Relaxed structures: TiTa2V5C4

Biaxial strain was applied to TiTa2V5C4 in the (0001) plane. Positive strain is tensile. The atoms and the rest of the lattice relaxed, so that the only stress is the imposed one.

TiTa2V5C4 (P3m1), -1.5% biaxial strain in the (0001) plane, relaxed in PBEsol (VASP):
{"group": "P3m1", "cell": {"a": 2.906, "c": 18.687}, "sites": [["C", "1b", "1/3", "2/3", 0.256], ["C", "1b", "1/3", "2/3", 0.5124], ["C", "1b", "1/3", "2/3", 0.7489], ["C", "1b", "1/3", "2/3", 0.9852], ["Ta", "1a", 0, 0, 0.4404], ["Ta", "1c", "2/3", "1/3", 0.0576], ["Ti", "1a", 0, 0, 0.189], ["V", "1a", 0, 0, 0.689], ["V", "1a", 0, 0, 0.9271], ["V", "1c", "2/3", "1/3", 0.315], ["V", "1c", "2/3", "1/3", 0.5708], ["V", "1c", "2/3", "1/3", 0.8088]]}

TiTa2V5C4 (P3m1), -3% biaxial strain in the (0001) plane, relaxed in PBEsol (VASP):
{"group": "P3m1", "cell": {"a": 2.862, "c": 18.838}, "sites": [["C", "1b", "1/3", "2/3", 0.2561], ["C", "1b", "1/3", "2/3", 0.5127], ["C", "1b", "1/3", "2/3", 0.7488], ["C", "1b", "1/3", "2/3", 0.9849], ["Ta", "1a", 0, 0, 0.44], ["Ta", "1c", "2/3", "1/3", 0.0579], ["Ti", "1a", 0, 0, 0.1889], ["V", "1a", 0, 0, 0.6885], ["V", "1a", 0, 0, 0.9267], ["V", "1c", "2/3", "1/3", 0.3153], ["V", "1c", "2/3", "1/3", 0.5711], ["V", "1c", "2/3", "1/3", 0.8091]]}

TiTa2V5C4 (P3m1), -4.5% biaxial strain in the (0001) plane, relaxed in PBEsol (VASP):
{"group": "P3m1", "cell": {"a": 2.818, "c": 19.001}, "sites": [["C", "1b", "1/3", "2/3", 0.2561], ["C", "1b", "1/3", "2/3", 0.5132], ["C", "1b", "1/3", "2/3", 0.7488], ["C", "1b", "1/3", "2/3", 0.9844], ["Ta", "1a", 0, 0, 0.4399], ["Ta", "1c", "2/3", "1/3", 0.0579], ["Ti", "1a", 0, 0, 0.1889], ["V", "1a", 0, 0, 0.6882], ["V", "1a", 0, 0, 0.9262], ["V", "1c", "2/3", "1/3", 0.3155], ["V", "1c", "2/3", "1/3", 0.5715], ["V", "1c", "2/3", "1/3", 0.8094]]}

TiTa2V5C4 (P3m1), -4.5% biaxial strain in the (0001) plane, other dimensions held, relaxed in PBEsol (VASP):
{"group": "P3m1", "cell": {"a": 2.818, "c": 18.542}, "sites": [["C", "1b", "1/3", "2/3", 0.2556], ["C", "1b", "1/3", "2/3", 0.5132], ["C", "1b", "1/3", "2/3", 0.749], ["C", "1b", "1/3", "2/3", 0.9846], ["Ta", "1a", 0, 0, 0.4394], ["Ta", "1c", "2/3", "1/3", 0.0588], ["Ti", "1a", 0, 0, 0.1878], ["V", "1a", 0, 0, 0.6879], ["V", "1a", 0, 0, 0.9258], ["V", "1c", "2/3", "1/3", 0.3156], ["V", "1c", "2/3", "1/3", 0.5722], ["V", "1c", "2/3", "1/3", 0.81]]}
